Crystal record: KCoVF6 (C2/c)

The starting structure is that of CsCoFeF6 (Imma), with Fe replaced by V, and Cs replaced by K.

Method
VASP relaxed the atoms and the lattice in PBE+U, with PBE PAW potentials (F, K_sv, V_pv, Co), a 520 eV cutoff, Gaussian smearing of 0.05 eV, U = 3.25 eV on V d, U = 3.32 eV on Co d and 4×4×4 k-points along the computed cell's own vectors. r2SCAN was run once at that geometry, with no U, from the same starting spins. The spins are collinear and spin–orbit coupling is left out, so no moment has an orbital part. An atom's moment is the part within a sphere round it, so the atoms' moments needn't add up to the cell's. In a test, such moments on V to Ni lay typically 0.2 to 0.4 μB from measured ordered moments. In a test, a search of spin orders like the one below ended with antiparallel spins for three in four known antiferromagnets, and with parallel ones for seven in eight ferromagnets.

Computing times, on virtual CPUs of a shared server
Method | k-points | Work | Runs | Total CPU time
PBE+U (VASP) | 4×4×4 | 1 cell of 18 atoms, relaxed | 8 | 40 h
r2SCAN (VASP) | 4×4×4 | 1 cell of 18 atoms, fixed geometry | 1 | 22 h
A total includes any relaxation, mostly from another method's geometry, and further runs for band edges, spin states, other properties or references, whose cells and meshes can differ.

A machine-learned potential finds that the relaxed structure, once disturbed, distorts and gains about 9 meV per atom or more. The relaxed crystal lies within 0.1 Å of the higher symmetry Imma. In a test of crystals so near a higher symmetry, about one in twenty had stopped over 1 meV per atom short of its minimum. The PBE+U formation energy is against the pure elements, each relaxed by the same method but with no U on V or Co. It includes the fitted corrections of Wang et al. (2021) that the Materials Project uses: −0.462 eV for each F, −1.700 eV for each V and −1.638 eV for each Co. In a test on known compounds, such values lay typically 0.05 eV per atom from measured enthalpies, and over 0.18 in one case of ten. It doesn't show whether the crystal is stable against other compounds.

Structure
The crystal is monoclinic (C2/c). Its 18-atom cell in extended XYZ format, in Å:
18
Lattice="-3.6303 3.769 5.2946 3.6303 -3.769 5.2946 3.6498 3.7878 -5.2946" pbc="T T T"
F 0.015 5.668 0.675
F 3.645 1.899 1.821
F 2.243 3.418 3.989
F 1.417 4.149 -1.306
F -2.2 3.398 4.017
F 2.209 0.381 4.017
F 3.635 -1.88 4.619
F 0.005 1.889 3.474
F 1.407 0.37 1.306
F 2.233 -0.361 6.6
F 5.849 0.39 1.278
F 1.44 3.407 1.278
K 0.005 1.889 6.228
K 3.645 1.899 -0.933
V 0.01 3.778 0
V 0 0 0
Co -1.815 1.884 2.647
Co 1.825 1.894 2.647

Spin moments in μB, in the same order of atoms:
PBE+U: 0.00 0.00 −0.02 0.02 0.02 −0.02 0.00 0.00 −0.02 0.02 0.02 −0.02 0.00 0.00 1.89 −1.89 2.79 −2.79
r2SCAN: 0.00 0.00 −0.03 0.03 0.03 −0.03 0.00 0.00 −0.03 0.03 0.03 −0.03 0.00 0.00 1.86 −1.86 2.76 −2.76

Results
Net spin moment of the 18-atom cell: PBE+U gives 0.00 μB, r2SCAN gives 0.00 μB
Formation energy: PBE+U gives −2.927 eV/atom
Volume: PBE+U gives 16.18 Å³ per atom

In PBE+U the state given has antiparallel spins that cancel, and a gap at the computed k-points. Its spins started with sizes of 3 μB on V and 4 μB on Co. The crystal was first relaxed from a start with parallel spins, and two other patterns of signs were then tried at that geometry. The lower lay 10 meV per atom of Co or V below the first state, so it was relaxed in its turn and is the one given. The first had parallel spins, with a net moment of 10.00 μB for this cell. An order that wasn't tried may lie lower. The relaxation kept the symmetry of the atoms and their starting spins. Any distortions of under 0.02 Å were then averaged out. The crystal started in the space group Imma and ended in C2/c. That change may belong to this one state at 0 K, and need not be seen in a sample.